Relaxed structures: BaOsFeO6

Films of BaOsFeO6 with (11-20) faces were cut to different thicknesses. Each has the bulk's composition, and bare surfaces. The in-plane lattice was held at the bulk's, and all atoms relaxed.

The (11-20) surface of BaOsFeO6 (P312), 7.6 Å film, spin-polarized, relaxed in r2SCAN:
27
Lattice="5.6268 0 0 0 8.8659 0 0 0 20.1321" pbc="T T F"
O 2.421 6.726 6.011
O 4.388 2.5 6.684
O 4.155 8.713 7.122
Os 2.805 7.49 7.469
Fe 3.376 1.522 7.565
O 1.921 0.195 7.845
Ba 0.12 4.351 7.894
O 2.241 2.843 8.204
O 4.041 6.608 8.518
O 1.642 6.674 8.721
O 4.079 1.564 9.412
O 4.09 4.322 9.853
Os 2.813 2.845 10.066
Fe 2.813 5.782 10.066
Ba 0 8.483 10.066
O 1.537 4.322 10.279
O 1.548 1.564 10.72
O 3.985 6.674 11.411
O 1.586 6.608 11.614
O 3.386 2.843 11.928
Ba 5.506 4.351 12.238
O 3.706 0.195 12.288
Fe 2.251 1.522 12.567
Os 2.821 7.49 12.663
O 1.472 8.713 13.011
O 1.239 2.5 13.448
O 3.206 6.726 14.121

The (11-20) surface of BaOsFeO6 (P312), 7.6 Å film, spin-polarized, relaxed in PBEsol:
27
Lattice="5.5663 0 0 0 8.8304 0 0 0 20.1321" pbc="T T F"
O 2.345 6.628 6.019
O 4.336 2.53 6.727
O 4.041 8.721 7.004
Fe 3.319 1.495 7.541
Os 2.742 7.446 7.45
O 1.883 0.204 7.882
Ba 0.122 4.374 7.903
O 2.183 2.808 8.228
O 4.006 6.627 8.536
O 1.594 6.624 8.732
O 4.032 1.574 9.414
O 4.039 4.277 9.853
Os 2.783 2.813 10.066
Fe 2.783 5.787 10.066
Ba 0 8.413 10.066
O 1.528 4.277 10.279
O 1.535 1.574 10.718
O 3.973 6.624 11.4
O 1.561 6.627 11.596
O 3.383 2.808 11.904
Ba 5.444 4.374 12.23
O 3.683 0.204 12.25
Fe 2.248 1.495 12.591
Os 2.824 7.446 12.682
O 1.525 8.721 13.128
O 1.23 2.53 13.406
O 3.221 6.628 14.113

The (11-20) surface of BaOsFeO6 (P312), 10.2 Å film, spin-polarized, relaxed in r2SCAN:
36
Lattice="5.6268 0 0 0 8.8659 0 0 0 22.6809" pbc="T T F"
O 3.102 6.84 5.744
O 3.746 2.738 6.871
O 4.139 0.103 7.33
Os 3.015 7.461 7.308
O 1.797 8.829 7.63
Fe 2.959 1.521 7.696
Ba 5.611 4.327 7.847
O 1.828 6.33 8.202
O 1.629 2.482 8.537
O 4.214 6.708 8.487
O 3.733 1.64 9.587
O 3.803 4.207 9.583
Fe 2.873 5.806 9.856
Ba 0.037 8.665 9.911
Os 2.53 2.856 10.279
O 1.487 4.467 10.39
O 2.234 7.426 10.688
O 1.341 1.82 11.242
O 4.286 6.253 11.439
O 3.392 2.993 11.992
O 4.14 0.034 12.29
Os 3.097 7.289 12.402
Fe 2.754 1.373 12.825
Ba 5.59 4.232 12.77
O 1.894 6.073 13.094
O 1.824 8.64 13.098
O 3.998 6.915 14.144
O 1.413 2.276 14.194
O 3.799 1.897 14.479
Ba 0.016 8.76 14.834
Fe 2.668 5.954 14.985
O 3.829 4.396 15.051
Os 2.612 3.028 15.373
O 1.488 4.536 15.351
O 1.881 7.171 15.81
O 2.525 2.407 16.937

The (11-20) surface of BaOsFeO6 (P312), 10.2 Å film, spin-polarized, relaxed in PBEsol (doubtful):
36
Lattice="5.5663 0 0 0 8.8304 0 0 0 22.6809" pbc="T T F"
O 3.29 6.676 5.803
O 3.765 2.787 6.964
O 4.162 0.152 7.286
Os 3.099 7.393 7.318
O 1.85 8.773 7.575
Fe 2.977 1.495 7.685
Ba 0.059 4.318 7.912
O 1.91 6.276 8.255
O 1.574 2.363 8.603
O 4.25 6.738 8.62
O 3.669 4.26 9.529
O 3.761 1.718 9.558
Ba 0.156 8.759 9.65
Fe 2.88 5.815 9.914
Os 2.526 2.855 10.288
O 1.516 4.445 10.451
O 2.194 7.344 10.661
O 1.44 1.72 11.266
O 4.127 6.135 11.414
O 3.373 2.929 12.02
O 4.05 0.03 12.23
Os 3.04 7.27 12.393
Fe 2.686 1.4 12.767
Ba 5.41 4.344 13.031
O 1.805 6.133 13.123
O 1.897 8.675 13.152
O 1.317 2.322 14.061
O 3.992 6.778 14.078
O 3.656 1.861 14.426
Ba 5.508 8.733 14.769
Fe 2.589 5.91 14.995
O 3.716 4.358 15.106
Os 2.468 2.978 15.363
O 1.405 4.567 15.395
O 1.802 7.202 15.717
O 2.276 2.261 16.878
